Relaxed structures from a DFT study of Ru on Ca's site in CaF2 (Fm-3m)

They can include metastable forms and reference structures, such as a clean host or a free molecule. Learned potentials proposed many of the starting structures, and made any amorphous part.

A periodic cell (Ca19F40Ru, charge +2), relaxed in HSE06:
60
Lattice="-2.7192 5.4383 8.1575 8.1575 5.4383 2.7192 -8.1575 5.4383 -2.7192" pbc="T T T"
F -6.979 6.622 -1.54
F -4.164 4.066 -1.334
F -4.165 6.813 -1.333
Ca -2.741 2.755 0.017
Ca -5.418 5.439 0.04
Ca 0.001 5.441 0.001
Ca -2.739 8.123 0.017
F -1.178 9.695 1.181
F 1.18 9.695 1.181
F -6.793 6.811 1.282
F -1.352 4.042 1.4
F 1.4 4.042 1.353
F -4.067 4.091 1.401
F -4.067 6.788 1.4
F -1.352 6.836 1.4
F 1.401 6.836 1.354
F -4 9.505 1.363
Ca 0.018 2.756 2.743
Ca 2.779 5.44 2.715
Ca 0.018 8.123 2.741
Ca -5.437 8.158 2.72
Ca -2.758 10.877 2.739
Ca -2.713 5.44 2.779
F 6.981 6.622 3.898
F -1.384 9.504 3.994
F 1.364 9.505 4.002
F -1.385 12.251 3.993
F 1.401 4.091 4.069
F 1.401 6.788 4.069
F 4.158 6.812 4.083
F -6.874 9.505 4.076
F -4.118 9.529 4.09
F -4.117 12.226 4.09
F -1.333 4.065 4.165
F -4.082 6.812 4.157
F -1.333 6.813 4.166
F -9.695 9.694 4.259
Ca 0.039 5.439 5.42
Ca -2.736 8.193 5.416
Ca 2.72 8.158 5.439
Ca -5.497 10.878 5.444
Ca -0.003 10.878 5.38
Ca -2.735 13.562 5.418
F 1.283 6.811 6.795
F -4.117 9.481 6.806
F -1.366 9.481 6.759
F 1.35 9.529 6.759
F 1.35 12.226 6.759
F -4.118 12.273 6.805
F -1.365 12.273 6.758
F 4.076 9.505 6.875
F -3.897 6.623 6.981
F -1.54 6.624 6.98
Ca 0.024 8.193 8.141
Ca 2.702 10.877 8.12
Ca 0.022 13.562 8.141
Ru -2.718 16.311 8.154
F 1.446 9.504 9.492
F 1.447 12.251 9.492
F 4.259 9.694 9.698

A periodic cell (Ca19F40Ru, charge +1, net moment 1 μB), relaxed in HSE06:
60
Lattice="-2.7192 5.4383 8.1575 8.1575 5.4383 2.7192 -8.1575 5.4383 -2.7192" pbc="T T T"
F -6.931 6.674 -1.63
F -4.172 4.061 -1.332
F -4.16 6.797 -1.331
Ca -2.72 2.71 0.017
Ca -5.443 5.433 0.014
Ca 0 5.434 0.005
Ru 0 10.877 0.004
Ca -2.755 8.121 0.065
F 1.086 9.635 1.229
F -6.795 6.804 1.275
F -1.359 3.957 1.392
F 1.392 4.039 1.369
F -4.065 4.072 1.382
F -1.363 6.685 1.354
F -4.098 6.768 1.414
F 1.397 6.834 1.351
F -4.143 9.502 1.363
F -1.496 9.356 1.491
Ca 0.01 2.727 2.732
Ca 2.743 5.428 2.718
Ca -0.044 8.127 2.726
Ca -5.458 8.164 2.734
Ca -2.743 10.811 2.742
Ca -2.724 5.417 2.763
F 6.921 6.502 3.962
F -1.37 6.793 4.037
F 1.371 9.507 4.007
F -1.369 12.247 4.019
F -1.352 4.064 4.149
F 1.341 4.083 4.076
F 1.393 6.8 4.068
F 4.148 6.793 4.082
F -6.87 9.52 4.084
F -4.114 9.511 4.099
F -1.353 9.52 4.13
F -4.063 12.228 4.092
F -4.092 6.805 4.16
F -9.643 9.809 4.205
Ca 0.019 5.502 5.423
Ca 2.736 8.147 5.433
Ca -2.678 8.182 5.443
Ca -5.464 10.881 5.448
Ca 0.003 10.894 5.405
Ca -2.733 13.587 5.432
F -1.224 6.956 6.675
F 1.421 6.809 6.806
F -4.12 9.479 6.816
F 1.377 9.543 6.753
F -1.359 9.628 6.811
F 1.343 12.24 6.784
F -4.113 12.272 6.799
F -1.365 12.355 6.775
F -3.809 6.675 6.938
F 4.072 9.508 6.892
Ca 0.03 8.193 8.102
Ca 0 13.601 8.149
Ca 2.72 10.88 8.153
F 1.439 9.514 9.497
F 1.449 12.251 9.5
F 4.209 9.637 9.797

A periodic cell (Ca19F40Ru, net moment 4 μB), relaxed in HSE06:
60
Lattice="-2.7192 5.4383 8.1575 8.1575 5.4383 2.7192 -8.1575 5.4383 -2.7192" pbc="T T T"
F -4.081 4.079 -1.358
F -6.8 6.809 -1.362
F -4.081 6.799 -1.358
Ru 0.001 0.001 0.001
Ca -2.719 2.722 0.001
Ca -5.443 5.439 -0.004
Ca 0.001 5.439 0.001
Ca -2.719 8.156 0.001
F -4.079 4.081 1.36
F -1.36 4.082 1.362
F 1.363 4.082 1.361
F -6.796 6.799 1.358
F -4.08 6.797 1.36
F -1.36 6.796 1.362
F 1.363 6.797 1.361
F -4.075 9.517 1.361
F -1.356 9.508 1.357
F 1.357 9.508 1.357
Ca 0.001 2.721 2.72
Ca -2.72 5.439 2.722
Ca 2.723 5.439 2.721
Ca -5.437 8.158 2.72
Ca 0.002 8.157 2.72
Ca -2.713 10.878 2.714
F -1.358 4.079 4.082
F 1.361 4.08 4.081
F -4.078 6.799 4.082
F -1.358 6.799 4.082
F 1.361 6.797 4.081
F 4.082 6.8 4.08
F 6.802 6.808 4.075
F -9.519 9.508 4.083
F -6.799 9.517 4.079
F -4.078 9.519 4.078
F -1.36 9.517 4.077
F 1.361 9.517 4.077
F -4.078 12.236 4.078
F -1.359 12.237 4.077
Ca -0.004 5.439 5.444
Ca -2.719 8.16 5.439
Ca 2.72 8.159 5.439
Ca -5.44 10.877 5.437
Ca 0.003 10.877 5.437
Ca -2.718 13.595 5.439
F -4.074 6.808 6.802
F -1.362 6.809 6.802
F 1.358 6.8 6.798
F -4.08 9.52 6.798
F -1.358 9.52 6.797
F 1.362 9.519 6.799
F 4.079 9.517 6.801
F -4.08 12.235 6.798
F -1.357 12.235 6.797
F 1.362 12.236 6.799
Ca 0.002 8.161 8.158
Ca 2.726 10.878 8.163
Ca 0.002 13.595 8.158
F 1.364 9.518 9.517
F 4.083 9.508 9.521
F 1.364 12.237 9.517

A periodic cell (Ca19F40Ru, charge -1, net moment 1 μB), relaxed in HSE06:
60
Lattice="-2.7192 5.4383 8.1575 8.1575 5.4383 2.7192 -8.1575 5.4383 -2.7192" pbc="T T T"
F -6.7 6.911 -1.235
Ca -2.747 2.765 -0.013
Ca -5.489 5.439 -0.036
Ca -2.747 8.113 -0.012
F -4.091 4.081 1.342
F -1.365 4.096 1.328
F -4.091 6.796 1.342
F -1.365 6.782 1.328
F 1.353 4.114 1.367
F 4.056 4.067 1.364
F -6.796 6.796 1.423
F 1.353 6.763 1.367
F 4.056 6.81 1.364
F -4.088 9.512 1.372
F -1.407 9.402 1.476
F 1.458 9.404 1.484
Ca 0.05 2.729 2.723
Ca -2.715 5.439 2.691
Ca 2.727 5.439 2.72
Ru 6.832 5.439 2.716
Ca 0.05 8.148 2.723
Ca -5.437 8.158 2.73
Ca -2.727 10.877 2.759
F -1.357 4.085 4.016
F -4.075 6.79 4.044
F -1.357 6.792 4.016
F -9.406 9.41 3.955
F 1.372 4.082 4.092
F 1.372 6.796 4.092
F 4.069 6.804 4.091
F -6.741 9.526 4.088
F -4.047 9.512 4.079
F -1.333 9.527 4.105
F 1.361 9.52 4.142
F -4.047 12.242 4.079
F -1.334 12.226 4.105
F 6.75 6.915 4.194
Ca -2.657 8.151 5.434
Ca 2.721 8.158 5.449
Ca -5.407 10.877 5.438
Ca -2.657 13.603 5.433
Ca -0.028 5.439 5.471
Ca 0.006 10.877 5.468
F -4.13 6.909 6.673
F -1.249 6.905 6.674
F 1.416 6.79 6.807
F -6.757 9.537 6.784
F -4.054 9.53 6.789
F -1.354 9.546 6.816
F 1.358 9.509 6.818
F 4.083 9.525 6.763
F -6.757 12.217 6.784
F -4.054 12.224 6.789
F -1.354 12.208 6.816
F 1.358 12.245 6.818
Ca 2.68 10.877 8.123
Ca -0.044 8.107 8.162
Ca -2.711 10.877 8.156
Ca -0.043 13.647 8.162
F 4.028 9.407 9.392

A periodic cell (Ca19F40Ru, charge -2), relaxed in HSE06:
60
Lattice="-2.7192 5.4383 8.1575 8.1575 5.4383 2.7192 -8.1575 5.4383 -2.7192" pbc="T T T"
F -6.646 6.932 -1.197
Ca -2.733 2.643 -0.011
Ca -5.445 5.439 -0.03
Ca -0.014 5.439 0.009
Ca -2.733 8.235 -0.011
F 3.966 4.021 1.323
F -4.089 4.076 1.342
F -1.38 4.096 1.322
F -4.089 6.801 1.342
F -1.379 6.781 1.322
F 3.966 6.856 1.323
F 1.326 4.118 1.369
F -6.795 6.787 1.436
F 1.326 6.759 1.369
F -4.173 9.467 1.417
F -1.384 9.376 1.502
F 1.512 9.384 1.522
Ca -2.718 10.877 2.635
Ca 0.05 2.728 2.723
Ca -2.728 5.439 2.675
Ca 2.77 5.438 2.723
Ru 6.809 5.439 2.711
Ca 0.049 8.149 2.723
Ca -5.451 8.138 2.754
F -9.36 9.385 3.904
F -1.367 4.09 3.996
F -4.078 6.789 4.039
F -1.367 6.787 3.997
F 1.35 4.078 4.096
F 1.351 6.8 4.095
F 3.984 6.848 4.136
F -6.728 9.532 4.094
F -4.035 9.514 4.074
F -1.325 9.527 4.112
F -4.035 12.24 4.074
F -1.324 12.227 4.112
F 6.774 6.941 4.221
F 1.363 9.529 4.155
Ca -0.015 5.439 5.446
Ca -2.66 8.156 5.42
Ca -5.384 10.877 5.446
Ca -2.661 13.598 5.42
Ca 2.707 8.178 5.473
Ca 0.002 10.877 5.476
F -4.107 6.94 6.642
F -1.203 6.931 6.623
F 1.43 6.784 6.813
F -6.726 9.534 6.785
F -4.041 9.533 6.783
F 1.356 9.516 6.832
F 4.08 9.527 6.758
F -1.358 9.551 6.822
F -6.726 12.22 6.784
F -4.041 12.221 6.783
F -1.358 12.203 6.822
F 1.356 12.237 6.832
Ca -0.05 8.096 8.155
Ca -0.05 13.658 8.154
Ca 2.691 10.877 8.254
F 4.05 9.375 9.361

A periodic cell (Ca19F40Ru, charge -3, net moment 1 μB), relaxed in HSE06:
60
Lattice="-2.7192 5.4383 8.1575 8.1575 5.4383 2.7192 -8.1575 5.4383 -2.7192" pbc="T T T"
Ru -7.916 5.703 -1.704
F -5.624 7.951 -0.162
Ca -2.752 2.72 -0.061
Ca -2.862 8.153 -0.091
Ca -5.537 5.61 -0.015
F -4.127 4.071 1.303
F -1.425 4.071 1.276
F 1.211 4.207 1.316
F -1.36 6.713 1.268
F 1.32 6.85 1.322
F -3.999 6.757 1.396
F 3.991 6.789 1.392
F 1.491 9.486 1.355
F -4.154 9.618 1.364
F -1.678 9.212 1.482
F -6.834 6.729 1.638
Ca -5.411 8.158 2.632
Ca 0.162 2.604 2.727
Ca -2.699 5.388 2.65
Ca 2.648 5.377 2.685
Ca -0.036 8.221 2.652
Ca -2.626 10.869 2.682
F -1.384 6.778 3.943
F -9.379 9.385 3.926
F -1.384 4.064 4.002
F -4.08 6.763 4.015
F 1.329 6.805 4.019
F -4.03 9.487 4.027
F -4.044 12.222 4.027
F 1.289 4.137 4.147
F 4.057 6.806 4.057
F 6.719 6.924 4.081
F -6.721 9.469 4.053
F 1.346 9.476 4.09
F -1.375 12.227 4.131
F -1.37 9.485 4.153
Ca -0.043 5.44 5.427
Ca -2.733 8.094 5.438
Ca 2.698 8.138 5.402
Ca -5.395 10.838 5.358
Ca -2.718 13.625 5.443
Ca -0.025 10.803 5.489
F -1.182 6.966 6.538
F -4.238 6.908 6.648
F -6.696 12.127 6.65
F 1.434 6.724 6.725
F -6.755 9.491 6.734
F -4.071 9.531 6.734
F 4.078 9.502 6.717
F -4.059 12.191 6.727
F -1.396 9.525 6.841
F 1.353 9.457 6.777
F -1.363 12.197 6.802
F 1.361 12.204 6.891
Ca -2.769 10.884 8.112
Ca 0.01 13.601 8.117
Ca 2.73 10.851 8.156
Ca -0.184 8.013 8.311
F 3.916 9.357 9.369
F 1.303 9.591 9.424

A periodic cell (Ca19F40Ru, charge +4, net moment 2 μB), relaxed in HSE06:
60
Lattice="-2.7192 5.4383 8.1575 8.1575 5.4383 2.7192 -8.1575 5.4383 -2.7192" pbc="T T T"
F -6.911 6.308 -1.548
F -4.279 4.071 -1.303
F -4.24 6.821 -1.301
Ru -0.002 0.01 -0.001
Ca -2.818 2.853 0.037
Ca 0.001 5.441 0.001
Ca -2.806 8.027 0.029
Ca -5.351 5.442 0.173
F -0.946 1.372 1.025
F 0.893 9.514 1.049
F -1.31 10.017 1.097
F -6.806 6.833 1.228
F 1.429 3.981 1.346
F -1.353 4.086 1.441
F 1.437 6.794 1.356
F -1.344 6.898 1.43
F -3.97 9.473 1.355
F -4.056 4.099 1.476
F -4.05 6.766 1.472
Ca 2.857 5.426 2.695
Ca -5.437 8.156 2.721
Ca 0.024 2.861 2.82
Ca 0.045 8.006 2.834
Ca -2.891 10.87 2.794
Ca -2.695 5.448 2.857
F -1.405 9.496 3.887
F 1.356 9.494 3.941
F -1.418 12.239 3.885
F 1.464 4.108 4.056
F 1.487 6.769 4.068
F 4.231 6.816 4.064
F -6.906 9.473 4.086
F -4.18 9.547 4.104
F -4.203 12.207 4.091
F -4.066 6.833 4.214
F -1.31 4.057 4.27
F -1.298 6.801 4.278
F -9.574 10.026 4.331
Ca -2.74 8.3 5.34
Ca -0.02 10.887 5.303
Ca -2.761 13.446 5.325
Ca 0.176 5.431 5.363
Ca 2.721 8.159 5.439
Ca -5.574 10.865 5.465
F -1.363 9.527 6.716
F 1.342 9.538 6.682
F 1.335 12.204 6.689
F -1.373 12.338 6.729
F 1.21 6.816 6.814
F -4.145 9.423 6.812
F -4.153 12.236 6.804
F 4.086 9.493 6.934
F -3.969 6.327 6.996
F -1.775 6.821 7.149
F -3.622 14.968 7.091
Ca 2.638 10.88 7.988
Ca 0.103 8.292 8.121
Ca 0.089 13.465 8.131
F 1.561 9.509 9.462
F 1.522 12.258 9.46

A periodic cell (Ca19F40Ru, charge +4), relaxed in DD-RSH-CAM:
60
Lattice="-2.7192 5.4383 8.1575 8.1575 5.4383 2.7192 -8.1575 5.4383 -2.7192" pbc="T T T"
F -6.757 6.094 -1.671
F -4.284 4.066 -1.299
F -4.213 6.831 -1.288
Ru -0.004 0.021 -0.001
Ca -2.817 2.855 0.034
Ca 0.001 5.44 0.002
Ca -2.8 8.026 0.037
Ca -5.327 5.45 0.181
F -1.497 10.237 0.909
F -0.696 1.467 0.977
F 0.6 9.421 0.989
F -6.805 6.833 1.211
F 1.438 3.976 1.351
F 1.438 6.789 1.358
F -1.351 6.901 1.447
F -3.996 9.461 1.36
F -4.055 4.097 1.481
F -1.359 4.096 1.457
F -4.048 6.766 1.488
Ca 2.861 5.425 2.69
Ca -5.436 8.156 2.721
Ca 0.022 2.887 2.834
Ca -2.905 10.858 2.79
Ca -2.695 5.446 2.868
Ca 0.054 7.973 2.853
F -1.402 9.489 3.858
F 1.366 9.49 3.931
F -1.424 12.235 3.865
F 1.462 4.108 4.062
F 1.5 6.76 4.082
F 4.243 6.817 4.06
F -6.88 9.462 4.082
F -4.177 9.547 4.099
F -4.214 12.197 4.076
F -4.065 6.832 4.232
F -1.313 4.051 4.299
F -1.29 6.798 4.299
F -9.393 10.25 4.511
Ca -2.736 8.326 5.328
Ca -0.018 10.886 5.291
Ca -2.77 13.413 5.305
Ca 0.191 5.42 5.368
Ca 2.722 8.161 5.439
Ca -5.577 10.865 5.47
F -1.354 9.538 6.701
F 1.342 9.536 6.676
F 1.334 12.203 6.675
F -1.365 12.342 6.713
F 1.199 6.818 6.818
F -4.153 9.418 6.809
F -4.154 12.231 6.802
F 4.076 9.49 6.941
F -3.341 14.891 7.127
F -2.025 6.926 7.214
Ca 2.615 10.887 7.981
Ca 0.103 8.296 8.124
Ca 0.082 13.463 8.123
F 1.493 12.268 9.447
F 1.568 9.505 9.458
F 4.032 11.569 9.841

A periodic cell (Ca19F40Ru, charge +3, net moment 1 μB), relaxed in DD-RSH-CAM:
60
Lattice="-2.7192 5.4383 8.1575 8.1575 5.4383 2.7192 -8.1575 5.4383 -2.7192" pbc="T T T"
F -7.047 6.562 -1.578
F -4.207 4.067 -1.322
F -4.206 6.811 -1.323
Ru 0 0.005 -0.001
Ca -2.784 2.808 0.024
Ca 0.001 5.438 0.001
Ca -2.785 8.07 0.024
Ca -5.395 5.439 0.093
F -1.126 9.754 1.121
F 1.109 9.754 1.14
F -6.801 6.817 1.26
F -1.351 4.03 1.412
F 1.414 4.03 1.352
F -4.069 4.098 1.424
F -4.069 6.78 1.424
F -1.351 6.849 1.412
F 1.414 6.849 1.352
F -3.975 9.499 1.356
Ca 2.802 5.439 2.712
Ca -5.437 8.158 2.72
Ca 0.024 2.806 2.784
Ca -2.709 5.439 2.802
Ca 0.024 8.072 2.785
Ca -2.811 10.878 2.763
F 7.03 6.562 3.842
F -1.396 9.506 3.953
F 1.356 9.499 3.979
F -1.396 12.249 3.953
F 1.425 4.098 4.071
F 1.425 6.78 4.07
F 4.182 6.818 4.075
F -6.899 9.499 4.084
F -4.142 9.536 4.088
F -4.143 12.219 4.088
F -1.321 4.067 4.206
F -4.074 6.817 4.18
F -1.321 6.811 4.206
F -9.748 9.754 4.319
Ca 0.093 5.439 5.396
Ca -2.741 8.244 5.375
Ca 2.72 8.159 5.439
Ca -5.52 10.877 5.447
Ca -0.008 10.877 5.357
Ca -2.741 13.511 5.374
F -1.366 9.468 6.747
F 1.352 9.537 6.735
F 1.352 12.218 6.735
F -1.367 12.287 6.747
F 1.259 6.817 6.803
F -4.131 9.468 6.806
F -4.131 12.287 6.807
F 4.084 9.499 6.899
F -3.829 6.563 7.018
F -1.589 6.562 7.037
Ca 0.067 8.246 8.135
Ca 2.678 10.878 8.066
Ca 0.068 13.509 8.135
F 1.489 9.505 9.481
F 1.489 12.249 9.481
F 4.331 9.754 9.738

A periodic cell (Ca19F40Ru, charge +2), relaxed in DD-RSH-CAM:
60
Lattice="-2.7192 5.4383 8.1575 8.1575 5.4383 2.7192 -8.1575 5.4383 -2.7192" pbc="T T T"
F -6.996 6.606 -1.555
F -4.165 4.068 -1.335
F -4.166 6.81 -1.335
Ca -2.745 2.756 0.017
Ca -5.414 5.439 0.041
Ca 0.001 5.439 0.001
Ca -2.744 8.122 0.017
F -1.163 9.712 1.162
F 1.162 9.712 1.165
F -6.795 6.809 1.279
F -1.351 4.038 1.398
F 1.399 4.038 1.352
F -4.068 4.088 1.4
F -4.068 6.79 1.4
F -1.351 6.841 1.399
F 1.399 6.841 1.352
F -3.997 9.507 1.362
Ca 0.017 2.756 2.747
Ca 2.773 5.439 2.718
Ca 0.017 8.122 2.746
Ca -5.437 8.158 2.72
Ca -2.759 10.877 2.743
Ca -2.716 5.439 2.773
F 6.995 6.605 3.881
F -1.382 9.506 3.992
F 1.362 9.507 3.999
F -1.382 12.249 3.992
F 1.4 4.088 4.07
F 1.4 6.79 4.07
F 4.16 6.809 4.081
F -6.877 9.507 4.077
F -4.117 9.526 4.089
F -4.117 12.229 4.089
F -1.335 4.068 4.167
F -4.08 6.809 4.16
F -1.335 6.811 4.167
F -9.711 9.711 4.278
Ca 0.042 5.439 5.417
Ca -2.735 8.194 5.413
Ca 2.72 8.158 5.439
Ca -5.49 10.877 5.441
Ca -0.001 10.878 5.386
Ca -2.734 13.561 5.413
F 1.28 6.809 6.797
F -4.116 9.476 6.807
F -1.367 9.476 6.76
F 1.351 9.527 6.759
F 1.351 12.228 6.759
F -4.116 12.279 6.807
F -1.367 12.279 6.76
F 4.078 9.507 6.879
F -3.879 6.606 6.995
F -1.555 6.606 6.998
Ca 0.028 8.194 8.142
Ca 2.698 10.877 8.117
Ca 0.027 13.561 8.142
Ru -2.718 5.437 8.156
F 1.448 9.506 9.494
F 1.448 12.249 9.494
F 4.277 9.71 9.713

A periodic cell (Ca19F40Ru, charge +1, net moment 1 μB), relaxed in DD-RSH-CAM:
60
Lattice="-2.7192 5.4383 8.1575 8.1575 5.4383 2.7192 -8.1575 5.4383 -2.7192" pbc="T T T"
F -6.938 6.67 -1.67
F -4.187 4.061 -1.328
F -4.164 6.793 -1.327
Ru -0.001 0.003 0.003
Ca -2.729 2.715 0.018
Ca -5.434 5.432 0.026
Ca -0.001 5.437 0.005
Ca -2.758 8.114 0.069
F 1.04 9.638 1.222
F -1.36 6.662 1.347
F -6.795 6.804 1.266
F 1.403 6.834 1.349
F -1.358 3.934 1.392
F 1.389 4.038 1.373
F -4.064 4.07 1.388
F -4.099 6.768 1.417
F -4.159 9.504 1.355
F -1.542 9.306 1.534
Ca 0.01 2.735 2.746
Ca 2.737 5.428 2.721
Ca -0.049 8.123 2.731
Ca -5.457 8.168 2.734
Ca -2.746 10.803 2.742
Ca -2.725 5.418 2.76
F 6.92 6.454 3.956
F -1.374 6.784 4.025
F 1.372 9.509 4.003
F -1.363 12.246 4.016
F 1.335 4.083 4.079
F 1.393 6.799 4.07
F 4.147 6.793 4.076
F -6.869 9.518 4.092
F -4.116 9.512 4.098
F -1.348 9.527 4.142
F -4.057 12.229 4.089
F -1.359 4.066 4.151
F -4.095 6.802 4.163
F -9.643 9.857 4.213
Ca 0.024 5.508 5.426
Ca 2.735 8.143 5.433
Ca -2.672 8.188 5.437
Ca -5.46 10.884 5.446
Ca 0.003 10.893 5.407
Ca -2.731 13.576 5.421
F -1.178 7.008 6.63
F 1.438 6.808 6.812
F -4.125 9.478 6.818
F 1.377 9.543 6.75
F -1.362 9.65 6.82
F 1.342 12.241 6.78
F -4.111 12.274 6.793
F -1.363 12.378 6.775
F -3.764 6.675 6.943
F 4.073 9.507 6.902
Ca 0.035 8.196 8.099
Ca 2.713 10.879 8.14
Ca 0.008 13.596 8.15
F 1.442 9.518 9.494
F 1.465 12.25 9.495
F 4.216 9.641 9.839

A periodic cell (Ca19F40Ru, net moment 4 μB), relaxed in DD-RSH-CAM:
60
Lattice="-2.7192 5.4383 8.1575 8.1575 5.4383 2.7192 -8.1575 5.4383 -2.7192" pbc="T T T"
F -4.081 4.079 -1.358
F -6.802 6.807 -1.364
F -4.081 6.799 -1.358
Ru 0.001 0 0.001
Ca -2.719 2.721 0.001
Ca -5.443 5.439 -0.004
Ca 0.001 5.439 0.001
Ca -2.719 8.157 0.001
F -4.079 4.08 1.36
F -1.359 4.082 1.362
F 1.362 4.082 1.361
F -6.796 6.799 1.358
F -4.079 6.798 1.36
F -1.359 6.796 1.362
F 1.363 6.797 1.361
F -4.075 9.517 1.361
F -1.354 9.509 1.355
F 1.356 9.51 1.355
Ca 0.001 2.721 2.72
Ca -2.719 5.439 2.722
Ca 2.722 5.439 2.721
Ca -5.437 8.158 2.72
Ca 0.002 8.158 2.719
Ca -2.713 10.877 2.715
F -1.358 4.079 4.082
F 1.361 4.08 4.081
F -4.078 6.799 4.082
F -1.357 6.799 4.082
F 1.361 6.798 4.081
F 4.082 6.799 4.08
F 6.804 6.807 4.074
F -9.521 9.51 4.085
F -6.799 9.517 4.079
F -4.078 9.519 4.078
F -1.36 9.517 4.077
F 1.361 9.517 4.077
F -4.078 12.237 4.078
F -1.36 12.237 4.077
Ca -0.004 5.439 5.444
Ca -2.719 8.159 5.439
Ca 2.72 8.159 5.439
Ca -5.44 10.877 5.438
Ca 0.002 10.877 5.437
Ca -2.718 13.596 5.439
F -4.073 6.807 6.804
F -1.363 6.807 6.804
F 1.358 6.799 6.798
F -4.08 9.52 6.798
F -1.358 9.52 6.797
F 1.362 9.519 6.799
F 4.079 9.517 6.801
F -4.08 12.235 6.798
F -1.358 12.235 6.797
F 1.362 12.236 6.798
Ca 0.001 8.16 8.158
Ca 2.725 10.878 8.163
Ca 0.001 13.596 8.158
F 1.364 9.518 9.517
F 4.084 9.509 9.523
F 1.364 12.237 9.517

A periodic cell (Ca19F40Ru, charge -1, net moment 1 μB), relaxed in DD-RSH-CAM:
60
Lattice="-2.7192 5.4383 8.1575 8.1575 5.4383 2.7192 -8.1575 5.4383 -2.7192" pbc="T T T"
F -6.659 6.947 -1.199
Ca -2.753 2.775 -0.013
Ca -5.482 5.439 -0.024
Ca -2.753 8.103 -0.013
F -4.089 4.08 1.345
F -1.37 4.099 1.322
F -4.089 6.798 1.345
F -1.37 6.779 1.322
F 1.347 4.119 1.366
F 4.06 4.074 1.369
F -6.802 6.794 1.431
F 1.347 6.759 1.366
F 4.06 6.803 1.37
F -4.091 9.515 1.369
F -1.428 9.402 1.478
F 1.499 9.369 1.52
Ca 0.04 2.729 2.724
Ca -2.714 5.439 2.69
Ca 2.717 5.439 2.717
Ru 6.825 5.439 2.717
Ca 0.04 8.148 2.724
Ca -5.441 8.159 2.726
Ca -2.736 10.877 2.771
F -9.364 9.375 3.92
F -1.364 4.086 4.009
F -4.079 6.789 4.039
F -1.364 6.792 4.009
F 1.371 4.079 4.087
F 1.371 6.798 4.087
F 4.066 6.801 4.088
F -6.731 9.526 4.089
F -4.049 9.512 4.079
F -1.341 9.53 4.109
F 1.355 9.522 4.15
F -4.049 12.242 4.079
F -1.341 12.224 4.109
F 6.73 6.915 4.196
Ca -2.664 8.152 5.436
Ca 2.717 8.157 5.445
Ca -5.405 10.877 5.438
Ca -2.664 13.602 5.436
Ca -0.016 5.439 5.459
Ca -0.002 10.877 5.471
F -1.206 6.941 6.639
F -4.148 6.91 6.671
F 1.427 6.79 6.808
F -6.749 9.538 6.784
F -4.057 9.533 6.791
F 1.361 9.514 6.816
F 4.078 9.527 6.758
F -1.357 9.551 6.818
F -6.749 12.216 6.784
F -4.057 12.222 6.791
F -1.357 12.203 6.818
F 1.361 12.24 6.816
Ca 2.676 10.877 8.111
Ca -0.033 8.12 8.163
Ca -2.711 10.877 8.155
Ca -0.033 13.634 8.162
F 4.01 9.406 9.391

A periodic cell (Ca19F40Ru, charge -2), relaxed in DD-RSH-CAM:
60
Lattice="-2.7192 5.4383 8.1575 8.1575 5.4383 2.7192 -8.1575 5.4383 -2.7192" pbc="T T T"
F -6.61 6.962 -1.167
Ca -2.75 2.658 -0.012
Ca -5.442 5.439 -0.021
Ca -0.016 5.439 0.004
Ca -2.75 8.22 -0.012
F 3.964 4.028 1.326
F -4.092 4.08 1.341
F -1.385 4.094 1.314
F -4.092 6.797 1.341
F -1.385 6.783 1.314
F 3.964 6.849 1.326
F 1.315 4.127 1.372
F -6.801 6.788 1.449
F 1.315 6.75 1.372
F -4.182 9.472 1.41
F -1.415 9.38 1.5
F 1.547 9.354 1.552
Ca -2.74 10.877 2.649
Ca 0.043 2.721 2.719
Ca -2.728 5.439 2.674
Ca 2.762 5.439 2.716
Ru 6.834 5.439 2.713
Ca 0.043 8.157 2.719
Ca -5.447 8.137 2.752
F -9.322 9.353 3.876
F -1.368 4.091 3.985
F -4.077 6.786 4.038
F -1.368 6.786 3.985
F 1.343 4.082 4.092
F 1.343 6.795 4.092
F 3.976 6.844 4.13
F -6.712 9.532 4.094
F -4.03 9.514 4.075
F -1.328 9.53 4.113
F -4.03 12.24 4.075
F -1.328 12.224 4.113
F 6.743 6.936 4.219
F 1.357 9.528 4.168
Ca -0.009 5.439 5.445
Ca -2.662 8.157 5.421
Ca -5.377 10.877 5.448
Ca -2.662 13.597 5.421
Ca 2.711 8.178 5.471
Ca -0.001 10.877 5.479
F -4.133 6.937 6.643
F -1.165 6.963 6.595
F 1.446 6.784 6.813
F -6.714 9.537 6.783
F -4.035 9.53 6.783
F 1.356 9.515 6.835
F 4.08 9.53 6.757
F -1.356 9.556 6.829
F -6.714 12.217 6.783
F -4.035 12.224 6.783
F -1.356 12.198 6.829
F 1.356 12.239 6.836
Ca -0.038 8.106 8.16
Ca 2.678 10.877 8.236
Ca -0.038 13.648 8.16
F 4.025 9.379 9.363
